Relaxed structures: AgHgAsS3

One point defect at a time was put into AgHgAsS3: S vacancy (next to 2 Ag, 1 As and 1 Hg); Ag vacancy; Hg vacancy. The perfect cell has 36 atoms. Its lattice was held, and the atoms relaxed.

A neutral S vacancy (next to 2 Ag, 1 As and 1 Hg) in AgHgAsS3 (Cc), 36-atom cell, relaxed in r2SCAN:
35
Lattice="0.1529 -5.6702 7.1601 0.1529 5.6702 7.1601 -10.0514 5.6702 0.0158" pbc="T T T"
As -4.164 1.659 2.063
Hg -7.366 3.512 2.394
S -8.878 5.492 2.626
S -2.156 1.277 2.978
S -5.07 3.266 3.524
Ag -2.368 0.215 5.235
Ag -5.81 5.884 5.342
Hg -8.746 7.543 5.54
As -9.103 4.012 5.737
Hg -5.441 2.13 5.754
As -1.983 4.165 6.103
S -6.736 0.195 6.644
S -0.106 0.169 6.56
S -3.491 5.816 6.588
S -3.706 -1.346 6.724
S -7.091 4.27 6.779
S -0.117 -3.159 7.056
S -6.711 8.176 7.114
S -3.19 2.513 7.172
Ag -0.343 4.951 7.923
Ag -3.985 -0.193 8.943
Ag -7.373 5.407 8.98
As -7.451 1.629 9.165
Hg -4.001 3.656 9.206
As -0.602 1.706 9.309
Hg -0.754 -2.23 9.465
S -1.706 -0.061 10.2
S -5.08 5.585 10.225
S -5.5 1.327 10.274
S -8.668 7.037 10.384
S -8.374 3.189 10.614
S -1.597 3.283 10.663
Hg -2.31 2.049 12.66
Ag -8.88 6.307 12.836
As -5.568 4.046 12.903

A neutral S vacancy (next to 2 Ag, 1 As and 1 Hg) in AgHgAsS3 (Cc), 36-atom cell, relaxed in PBEsol:
35
Lattice="0.1265 -5.5988 6.8968 0.1265 5.5988 6.8968 -9.9916 5.5988 0.0509" pbc="T T T"
As -4.174 1.623 1.875
Hg -7.339 3.466 2.351
S -8.842 5.434 2.592
S -2.138 1.185 2.786
S -5.028 3.269 3.38
Ag -2.346 0.29 5.069
Ag -5.812 5.843 5.194
Hg -8.647 7.424 5.397
As -9.109 3.94 5.473
Hg -5.423 2.113 5.585
As -2.018 4.141 5.832
S -0.141 0.166 6.336
S -6.755 0.185 6.417
S -3.543 5.757 6.368
S -3.691 -1.281 6.484
S -7.085 4.192 6.528
S -0.125 -3.163 6.824
S -3.172 2.432 6.887
S -6.616 8.019 6.871
Ag -0.439 4.925 7.682
Ag -3.957 -0.255 8.726
Ag -7.351 5.301 8.709
As -7.468 1.621 8.751
As -0.668 1.695 8.877
Hg -3.986 3.496 9.009
Hg -0.812 -2.23 9.267
S -1.725 -0.038 9.917
S -5.494 1.331 9.889
S -5.102 5.511 9.853
S -8.661 6.955 9.995
S -8.345 3.204 10.239
S -1.605 3.304 10.263
Hg -2.291 2.115 12.337
As -5.576 4.002 12.366
Ag -8.904 6.203 12.389

A neutral Ag vacancy in AgHgAsS3 (Cc), 36-atom cell, spin-polarized, relaxed in r2SCAN:
35
Lattice="0.1529 -5.6702 7.1601 0.1529 5.6702 7.1601 -10.0514 5.6702 0.0158" pbc="T T T"
Ag -0.798 -0.188 1.781
As -4.172 1.669 2.137
Hg -7.627 3.429 2.123
S -2.16 1.434 3.146
S -8.562 5.535 3.062
S -5.2 3.212 3.502
Ag -2.294 0.132 5.275
Ag -5.699 5.878 5.377
Hg -5.691 2.047 5.625
As -9.011 3.996 5.719
As -2.239 3.98 5.727
Hg -9.019 7.898 5.728
S -0.043 0.128 6.554
S -3.36 5.771 6.557
S -3.554 -1.509 6.722
S -7.021 4.245 6.77
S -0.293 4.311 6.756
S -6.353 0.093 6.98
S 0.063 -3.25 7.078
S -3.333 2.446 7.078
S -6.651 8.075 7.067
Ag -4.227 0.003 8.626
Ag -7.429 5.368 8.998
Hg -0.695 -1.993 9.067
Hg -3.98 3.706 9.099
As -0.706 1.697 9.16
As -7.372 1.649 9.327
S -1.938 -0.088 9.971
S -5.09 5.565 10.204
S -8.811 7.037 10.256
S -5.333 1.453 10.362
S -8.372 3.233 10.602
S -1.639 3.242 10.594
Hg -1.95 1.939 12.689
As -5.46 3.977 12.934

A neutral Ag vacancy in AgHgAsS3 (Cc), 36-atom cell, spin-polarized, relaxed in PBEsol:
35
Lattice="0.1265 -5.5988 6.8968 0.1265 5.5988 6.8968 -9.9916 5.5988 0.0509" pbc="T T T"
Ag -0.783 -0.204 1.773
As -4.165 1.656 1.965
Hg -7.544 3.381 2.113
S -2.159 1.427 3.03
S -8.522 5.486 2.999
S -5.15 3.244 3.344
Ag -2.308 0.187 5.155
Ag -5.688 5.83 5.262
Hg -5.667 2.054 5.459
As -9.011 3.933 5.47
As -2.286 3.91 5.452
Hg -8.981 7.811 5.592
S -0.086 0.124 6.349
S -3.4 5.673 6.364
S -3.558 -1.517 6.451
S -7.019 4.179 6.546
S -0.338 4.251 6.514
S 0.057 -3.269 6.82
S -6.338 0.066 6.755
S -3.332 2.34 6.81
S -6.622 7.917 6.796
Ag -4.233 -0.034 8.352
As -0.752 1.687 8.724
Ag -7.398 5.313 8.739
Hg -0.696 -1.991 8.818
As -7.372 1.646 8.924
Hg -3.944 3.599 8.884
S -1.975 -0.07 9.628
S -5.111 5.519 9.853
S -8.802 6.972 9.903
S -5.343 1.452 10.016
S -8.353 3.252 10.223
S -1.642 3.256 10.198
Hg -1.978 1.917 12.289
As -5.49 3.912 12.368

A neutral Hg vacancy in AgHgAsS3 (Cc), 36-atom cell, relaxed in r2SCAN:
35
Lattice="0.1529 -5.6702 7.1601 0.1529 5.6702 7.1601 -10.0514 5.6702 0.0158" pbc="T T T"
Ag -0.843 -0.201 1.833
Hg -7.536 3.848 1.797
As -4.031 1.699 2.197
S -8.516 5.632 3.096
S -2.059 1.376 3.32
S -5.059 3.27 3.524
Ag -5.805 5.737 5.192
Hg -5.648 1.886 5.438
Ag -2.175 0.338 5.623
As -9.121 3.985 5.706
As -2.314 4.003 5.782
S -6.761 0.046 6.539
S -3.556 5.77 6.535
S -7.063 4.193 6.696
S -9.836 5.834 6.697
S -3.61 -1.389 6.771
S -0.381 4.254 6.878
S -0.009 -3.341 7.034
S -3.373 2.431 7.092
S -6.598 8.109 7.16
Ag -7.853 5.501 8.611
Ag -4.008 -0.166 8.903
As -7.293 1.721 9.231
Hg -3.945 3.682 9.199
Hg -0.501 -2.154 9.264
As -0.685 1.601 9.291
S -5.162 5.636 10.037
S -1.738 -0.19 10.173
S -5.3 1.449 10.291
S -8.71 7.025 10.344
S -8.167 3.44 10.391
S -1.646 3.186 10.639
Ag -9.037 5.789 12.524
Hg -2.151 2.053 12.859
As -5.486 3.909 12.897

A neutral Hg vacancy in AgHgAsS3 (Cc), 36-atom cell, relaxed in PBEsol:
35
Lattice="0.1265 -5.5988 6.8968 0.1265 5.5988 6.8968 -9.9916 5.5988 0.0509" pbc="T T T"
Ag -0.825 -0.212 1.785
Hg -7.458 3.713 1.825
As -4.121 1.692 1.997
S -8.51 5.546 3.018
S -2.123 1.364 3.144
S -5.081 3.286 3.374
Ag -5.764 5.769 5.127
Ag -2.164 0.358 5.425
Hg -5.548 1.922 5.386
As -9.106 3.929 5.45
As -2.319 3.949 5.499
S -6.757 0.034 6.352
S -7.036 4.117 6.441
S -3.534 5.694 6.359
S -3.612 -1.358 6.508
S -9.822 5.762 6.503
S -0.37 4.154 6.605
S -0.01 -3.354 6.768
S -3.339 2.349 6.845
S -6.55 7.927 6.868
Ag -7.783 5.434 8.343
Ag -4.001 -0.235 8.664
As -0.714 1.593 8.847
As -7.332 1.691 8.844
Hg -0.533 -2.167 9.015
Hg -3.961 3.608 8.986
S -5.27 5.572 9.659
S -1.754 -0.16 9.841
S -5.322 1.42 9.915
S -8.686 6.982 9.996
S -8.156 3.414 10.075
S -1.657 3.213 10.22
Ag -8.989 5.769 12.157
As -5.521 3.86 12.345
Hg -2.182 2.069 12.439
